Relaxed structures: CuScAsCl

In CuScAsCl, every As atom was replaced by P or Sb. Each began in the structure of CuScAsCl, and the atoms and the lattice relaxed within its symmetry.

CuScPCl (R3m), held on the lattice of CuScAsCl, spin-polarized, relaxed in PBE+D3(BJ) (VASP):
{"group": "R3m", "cell": {"a": 3.837, "c": 20.832}, "sites": [["Cl", "3a", 0, 0, 0.6288], ["Cu", "3a", 0, 0, 0.4533], ["P", "3a", 0, 0, 0.1424], ["Sc", "3a", 0, 0, 0.0255]]}
